Relaxed structures: NiV2O6

Films of NiV2O6 with (010) faces were cut to different thicknesses. Each has the bulk's composition, and bare surfaces. Indices refer to the conventional cell of the ordered crystal (Amm2). The in-plane lattice was held at the bulk's, and all atoms relaxed.

NiV2O6 (Amm2), spin-polarized, relaxed in r2SCAN+rVV10:
{"group": "Amm2", "cell": {"a": 5.129, "b": 5.385, "c": 9.145}, "sites": [["Ni", "2a", 0, 0, 0.0053], ["O", "2a", 0, 0, 0.7979], ["O", "2b", 0.5, 0, 0.3158], ["O", "8f", 0.2434, 0.2241, 0.5514], ["V", "2a", 0, 0, 0.6192], ["V", "2b", 0.5, 0, 0.4876]]}

The (010) surface of NiV2O6 (Amm2), 5.3 Å film, spin-polarized, relaxed in HSE06:
18
Lattice="9.3239 0 0 0 5.1319 0 0 0 18.0877" pbc="T T F"
O 8.657 1.311 6.19
O 8.657 3.821 6.19
V 8.204 0 7.178
O 1.612 2.566 7.237
O 6.535 0 7.357
V 0.06 2.566 7.376
Ni 5.005 0 8.315
O 8.925 1.214 8.549
O 8.925 3.918 8.549
O 4.263 1.214 9.539
O 4.263 3.918 9.539
Ni 0.343 0 9.773
O 1.874 0 10.731
V 4.722 2.566 10.712
V 3.542 0 10.909
O 6.274 2.566 10.85
O 3.996 1.311 11.897
O 3.996 3.821 11.897

The (010) surface of NiV2O6 (Amm2), 5.3 Å film, spin-polarized, relaxed in PBEsol:
18
Lattice="9.1862 0 0 0 5.1399 0 0 0 18.0877" pbc="T T F"
O 8.513 1.321 6.169
O 8.513 3.819 6.169
V 8.067 0 7.164
O 1.642 2.57 7.215
O 6.363 0 7.315
V 0.07 2.57 7.365
Ni 4.968 0 8.366
O 8.805 1.204 8.544
O 8.805 3.936 8.544
O 4.212 1.204 9.544
O 4.212 3.936 9.544
Ni 0.375 0 9.721
V 4.663 2.57 10.723
O 1.77 0 10.772
V 3.474 0 10.924
O 6.235 2.57 10.872
O 3.92 1.321 11.919
O 3.92 3.819 11.919

The (010) surface of NiV2O6 (Amm2), 5.3 Å film, spin-polarized, relaxed in r2SCAN:
18
Lattice="9.2408 0 0 0 5.1418 0 0 0 18.0877" pbc="T T F"
O 8.649 1.318 6.262
O 8.649 3.824 6.262
V 8.133 0 7.229
O 6.435 0 7.297
V 0.075 2.571 7.5
O 1.651 2.571 7.454
Ni 4.917 0 8.233
O 8.784 1.212 8.65
O 8.784 3.93 8.65
O 4.164 1.212 9.438
O 4.164 3.93 9.438
Ni 0.296 0 9.855
V 4.695 2.571 10.588
O 6.271 2.571 10.634
O 1.815 0 10.791
V 3.512 0 10.858
O 4.029 1.318 11.825
O 4.029 3.824 11.825

The (010) surface of NiV2O6 (Amm2), 5.3 Å film, spin-polarized, relaxed in r2SCAN+rVV10:
18
Lattice="9.1447 0 0 0 5.1285 0 0 0 18.0877" pbc="T T F"
O 8.609 1.315 6.312
O 8.609 3.814 6.312
O 6.353 0 7.258
V 8.052 0 7.261
V 0.083 2.564 7.575
O 1.661 2.564 7.59
Ni 4.825 0 8.176
O 8.651 1.209 8.703
O 8.651 3.92 8.703
O 4.079 1.209 9.384
O 4.079 3.92 9.384
Ni 0.253 0 9.911
V 4.656 2.564 10.513
O 6.234 2.564 10.497
O 1.781 0 10.829
V 3.48 0 10.826
O 4.036 1.315 11.775
O 4.036 3.814 11.775

The (010) surface of NiV2O6 (Amm2), 8.0 Å film, spin-polarized, relaxed in HSE06:
27
Lattice="9.3239 0 0 0 5.1319 0 0 0 20.7543" pbc="T T F"
O 8.922 1.308 6.499
O 8.922 3.823 6.499
O 6.594 0 7.234
V 8.313 0 7.385
V 0.077 2.566 7.851
Ni 5.001 0 7.98
O 1.636 2.566 7.999
O 8.754 1.199 8.854
O 8.754 3.933 8.854
O 4.12 1.241 9.171
O 4.12 3.891 9.171
O 1.865 0 10.377
V 3.449 0 10.377
Ni 9.13 0 10.377
V 4.676 2.566 10.377
O 6.217 2.566 10.377
O 4.12 1.241 11.583
O 4.12 3.891 11.583
O 8.754 1.199 11.9
O 8.754 3.933 11.9
Ni 5.001 0 12.774
O 1.636 2.566 12.756
V 0.077 2.566 12.903
V 8.313 0 13.369
O 6.594 0 13.521
O 8.922 1.308 14.255
O 8.922 3.823 14.255

The (010) surface of NiV2O6 (Amm2), 8.0 Å film, spin-polarized, relaxed in PBEsol (doubtful):
27
Lattice="9.1862 0 0 0 5.1399 0 0 0 20.7543" pbc="T T F"
O 8.872 1.334 6.652
O 8.872 3.806 6.652
O 6.495 0 7.234
V 8.192 0 7.481
V 0.089 2.57 8.025
Ni 4.982 0 8.108
O 1.645 2.57 8.276
O 8.545 1.181 9.013
O 8.545 3.959 9.013
O 4.055 1.251 9.153
O 4.055 3.889 9.153
O 1.763 0 10.377
V 3.378 0 10.377
Ni 8.84 0 10.377
V 4.608 2.57 10.377
O 6.18 2.57 10.377
O 4.055 1.251 11.601
O 4.055 3.889 11.601
O 8.545 1.181 11.741
O 8.545 3.959 11.741
O 1.645 2.57 12.478
Ni 4.982 0 12.646
V 0.089 2.57 12.729
V 8.192 0 13.273
O 6.495 0 13.52
O 8.872 1.334 14.102
O 8.872 3.806 14.102

The (010) surface of NiV2O6 (Amm2), 8.0 Å film, spin-polarized, relaxed in r2SCAN:
27
Lattice="9.2408 0 0 0 5.1418 0 0 0 20.7543" pbc="T T F"
O 8.88 1.317 6.522
O 8.88 3.825 6.522
O 6.511 0 7.208
V 8.243 0 7.4
V 0.089 2.571 7.898
Ni 4.962 0 8.013
O 1.659 2.571 8.101
O 8.648 1.199 8.89
O 8.648 3.942 8.89
O 4.069 1.245 9.162
O 4.069 3.897 9.162
O 1.778 0 10.377
V 3.391 0 10.377
Ni 9.055 0 10.377
V 4.633 2.571 10.377
O 6.196 2.571 10.377
O 4.069 1.245 11.592
O 4.069 3.897 11.592
O 8.648 1.199 11.865
O 8.648 3.942 11.865
Ni 4.962 0 12.742
O 1.659 2.571 12.654
V 0.089 2.571 12.857
V 8.243 0 13.355
O 6.511 0 13.547
O 8.88 1.317 14.233
O 8.88 3.825 14.233

The (010) surface of NiV2O6 (Amm2), 8.0 Å film, spin-polarized, relaxed in r2SCAN+rVV10:
27
Lattice="9.1447 0 0 0 5.1285 0 0 0 20.7543" pbc="T T F"
O 8.83 1.314 6.539
O 8.83 3.815 6.539
O 6.435 0 7.156
V 8.16 0 7.396
V 0.089 2.564 7.929
Ni 4.909 0 8.003
O 1.651 2.564 8.194
O 8.514 1.198 8.897
O 8.514 3.931 8.897
O 4.033 1.242 9.162
O 4.033 3.887 9.162
O 1.738 0 10.377
V 3.352 0 10.377
Ni 8.921 0 10.377
V 4.599 2.564 10.377
O 6.162 2.564 10.377
O 4.033 1.242 11.592
O 4.033 3.887 11.592
O 8.514 1.198 11.857
O 8.514 3.931 11.857
O 1.651 2.564 12.56
Ni 4.909 0 12.751
V 0.089 2.564 12.826
V 8.16 0 13.358
O 6.435 0 13.598
O 8.83 1.314 14.215
O 8.83 3.815 14.215

The (010) surface of NiV2O6 (Amm2), 10.7 Å film, spin-polarized, relaxed in HSE06:
36
Lattice="9.3239 0 0 0 5.1319 0 0 0 23.4209" pbc="T T F"
O 8.883 1.31 6.36
O 8.883 3.822 6.36
O 6.61 0 7.235
V 8.317 0 7.278
V 0.117 2.566 7.665
O 1.678 2.566 7.728
Ni 5.029 0 8.044
O 8.841 1.205 8.724
O 8.841 3.927 8.724
O 4.19 1.229 9.249
O 4.19 3.903 9.249
Ni 9.231 0 10.191
O 1.873 0 10.432
V 3.48 0 10.497
V 4.683 2.566 10.459
O 6.227 2.566 10.536
O 4.051 1.259 11.645
O 4.051 3.873 11.645
O 8.713 1.259 11.775
O 8.713 3.873 11.775
V 8.142 0 12.924
O 1.566 2.566 12.885
O 6.535 0 12.989
V 0.021 2.566 12.962
Ni 4.569 0 13.23
O 8.852 1.229 14.172
O 8.852 3.903 14.172
O 4.179 1.205 14.697
O 4.179 3.927 14.697
Ni 0.367 0 15.377
O 6.34 2.566 15.693
V 4.779 2.566 15.756
V 3.656 0 16.143
O 1.948 0 16.186
O 4.221 1.31 17.061
O 4.221 3.822 17.061

The (010) surface of NiV2O6 (Amm2), 10.7 Å film, spin-polarized, relaxed in PBEsol:
36
Lattice="9.1862 0 0 0 5.1399 0 0 0 23.4209" pbc="T T F"
O 8.713 1.321 6.418
O 8.713 3.819 6.418
O 6.424 0 7.31
V 8.165 0 7.347
V 0.104 2.57 7.734
O 1.683 2.57 7.783
Ni 4.978 0 8.244
O 8.702 1.194 8.8
O 8.702 3.946 8.8
O 4.101 1.307 9.267
O 4.101 3.833 9.267
Ni 9.11 0 10.235
O 1.806 0 10.342
V 3.441 0 10.357
V 4.64 2.57 10.65
O 6.214 2.57 10.711
O 4.058 1.201 11.695
O 8.651 1.201 11.726
O 4.058 3.939 11.695
O 8.651 3.939 11.726
O 1.621 2.57 12.71
V 0.047 2.57 12.771
O 6.399 0 13.079
V 8.034 0 13.064
Ni 4.517 0 13.186
O 8.694 1.307 14.154
O 8.694 3.833 14.154
O 4.109 1.194 14.621
O 4.109 3.946 14.621
Ni 0.384 0 15.177
O 6.276 2.57 15.638
V 4.697 2.57 15.687
O 1.831 0 16.111
V 3.572 0 16.073
O 4.12 1.321 17.003
O 4.12 3.819 17.003

The (010) surface of NiV2O6 (Amm2), 10.7 Å film, spin-polarized, relaxed in r2SCAN:
36
Lattice="9.2408 0 0 0 5.1418 0 0 0 23.4209" pbc="T T F"
O 8.889 1.318 6.439
O 8.889 3.824 6.439
O 6.541 0 7.18
V 8.262 0 7.328
V 0.131 2.571 7.788
Ni 5.009 0 8.045
O 1.702 2.571 7.961
O 8.699 1.205 8.813
O 8.699 3.937 8.813
O 4.157 1.228 9.216
O 4.157 3.914 9.216
Ni 9.11 0 10.258
O 1.792 0 10.404
V 4.646 2.571 10.426
V 3.422 0 10.475
O 6.21 2.571 10.52
O 3.99 1.266 11.63
O 3.99 3.876 11.63
O 8.611 1.266 11.791
O 8.611 3.876 11.791
V 8.042 0 12.946
O 1.589 2.571 12.901
O 6.413 0 13.017
V 0.025 2.571 12.995
Ni 4.489 0 13.163
O 8.777 1.228 14.205
O 8.777 3.914 14.205
O 4.079 1.205 14.608
O 4.079 3.937 14.608
Ni 0.388 0 15.376
O 6.322 2.571 15.46
V 4.751 2.571 15.632
V 3.642 0 16.093
O 1.921 0 16.241
O 4.268 1.318 16.982
O 4.268 3.824 16.982

The (010) surface of NiV2O6 (Amm2), 10.7 Å film, spin-polarized, relaxed in r2SCAN+rVV10:
36
Lattice="9.1447 0 0 0 5.1285 0 0 0 23.4209" pbc="T T F"
O 8.891 1.315 6.52
O 8.891 3.814 6.52
O 6.49 0 7.1
V 8.197 0 7.363
V 0.127 2.564 7.905
Ni 4.979 0 8.002
O 1.68 2.564 8.208
O 8.524 1.202 8.873
O 8.524 3.926 8.873
O 4.131 1.223 9.174
O 4.131 3.906 9.174
Ni 8.96 0 10.309
O 1.743 0 10.356
V 3.373 0 10.427
V 4.606 2.564 10.384
O 6.168 2.564 10.506
O 3.929 1.267 11.584
O 3.929 3.862 11.584
O 8.502 1.267 11.837
O 8.502 3.862 11.837
O 1.596 2.564 12.915
V 7.945 0 12.994
V 0.033 2.564 13.037
Ni 4.388 0 13.112
O 6.316 0 13.065
O 8.704 1.223 14.247
O 8.704 3.906 14.247
O 3.951 1.202 14.548
O 3.951 3.926 14.548
O 6.252 2.564 15.213
Ni 0.407 0 15.419
V 4.699 2.564 15.516
V 3.625 0 16.058
O 1.918 0 16.321
O 4.318 1.315 16.901
O 4.318 3.814 16.901
